Relaxed structures: TlLi2BiCl6

Hydrostatic pressure was applied to TlLi2BiCl6. The atoms and the lattice relaxed at each pressure.

TlLi2BiCl6 (R-3), relaxed in HSE06 (VASP):
{"group": "R-3", "cell": {"a": 6.66, "c": 23.228}, "sites": [["Bi", "3b", 0, 0, 0.5], ["Cl", "18f", 0.0011, 0.6555, 0.5621], ["Li", "6c", 0, 0, 0.1723], ["Tl", "3a", 0, 0, 0]]}

TlLi2BiCl6 (R-3), at 0.5 GPa, relaxed in HSE06 (VASP):
{"group": "R-3", "cell": {"a": 6.607, "c": 22.896}, "sites": [["Bi", "3b", 0, 0, 0.5], ["Cl", "18f", 0.0012, 0.347, 0.4369], ["Li", "6c", 0, 0, 0.1719], ["Tl", "3a", 0, 0, 0]]}

TlLi2BiCl6 (R-3), at 0.5 GPa, relaxed in PBEsol (VASP):
{"group": "R-3", "cell": {"a": 6.514, "c": 22.377}, "sites": [["Bi", "3b", 0, 0, 0.5], ["Cl", "18f", 0.0018, 0.3508, 0.4354], ["Li", "6c", 0, 0, 0.1696], ["Tl", "3a", 0, 0, 0]]}

TlLi2BiCl6 (R-3), at 0.5 GPa, relaxed in r2SCAN (VASP):
{"group": "R-3", "cell": {"a": 6.563, "c": 22.71}, "sites": [["Bi", "3b", 0, 0, 0.5], ["Cl", "18f", 0.0028, 0.3503, 0.4361], ["Li", "6c", 0, 0, 0.17], ["Tl", "3a", 0, 0, 0]]}

TlLi2BiCl6 (R-3), at 1 GPa, relaxed in HSE06 (VASP):
{"group": "R-3", "cell": {"a": 6.561, "c": 22.605}, "sites": [["Bi", "3b", 0, 0, 0.5], ["Cl", "18f", 0.0035, 0.3493, 0.4361], ["Li", "6c", 0, 0, 0.1714], ["Tl", "3a", 0, 0, 0]]}

TlLi2BiCl6 (R-3), at 1 GPa, relaxed in PBEsol (VASP):
{"group": "R-3", "cell": {"a": 6.471, "c": 22.142}, "sites": [["Bi", "3b", 0, 0, 0.5], ["Cl", "18f", 0.0045, 0.3532, 0.4346], ["Li", "6c", 0, 0, 0.169], ["Tl", "3a", 0, 0, 0]]}

TlLi2BiCl6 (R-3), at 1 GPa, relaxed in r2SCAN (VASP):
{"group": "R-3", "cell": {"a": 6.526, "c": 22.446}, "sites": [["Bi", "3b", 0, 0, 0.5], ["Cl", "18f", 0.0044, 0.6526, 0.4353], ["Li", "6c", 0, 0, 0.1713], ["Tl", "3a", 0, 0, 0]]}

TlLi2BiCl6 (R-3), at 2 GPa, relaxed in HSE06 (VASP):
{"group": "R-3", "cell": {"a": 6.48, "c": 22.195}, "sites": [["Bi", "3b", 0, 0, 0.5], ["Cl", "18f", 0.0074, 0.3531, 0.4347], ["Li", "6c", 0, 0, 0.1699], ["Tl", "3a", 0, 0, 0]]}

TlLi2BiCl6 (R-3), at 2 GPa, relaxed in PBEsol (VASP):
{"group": "R-3", "cell": {"a": 6.398, "c": 21.731}, "sites": [["Bi", "3b", 0, 0, 0.5], ["Cl", "18f", 0.0094, 0.6522, 0.4332], ["Li", "6c", 0, 0, 0.1677], ["Tl", "3a", 0, 0, 0]]}

TlLi2BiCl6 (R-3), at 2 GPa, relaxed in r2SCAN (VASP):
{"group": "R-3", "cell": {"a": 6.455, "c": 22.019}, "sites": [["Bi", "3b", 0, 0, 0.5], ["Cl", "18f", 0.0088, 0.6533, 0.4339], ["Li", "6c", 0, 0, 0.1695], ["Tl", "3a", 0, 0, 0]]}
